Relaxed structures: TiMo2Pt

In TiMo2Pt, every Ti atom was replaced by Nb or Ta. Each began in the structure of TiMo2Pt, and the atoms and the lattice relaxed within its symmetry.

TaMo2Pt (P42/mmc), relaxed in PBEsol:
{"group": "P4_2/mmc", "cell": {"a": 4.987, "c": 5.079}, "sites": [["Mo", "4k", 0.2487, 0.5, 0.5], ["Pt", "2c", 0, 0.5, 0], ["Ta", "2e", 0, 0, 0.25]]}
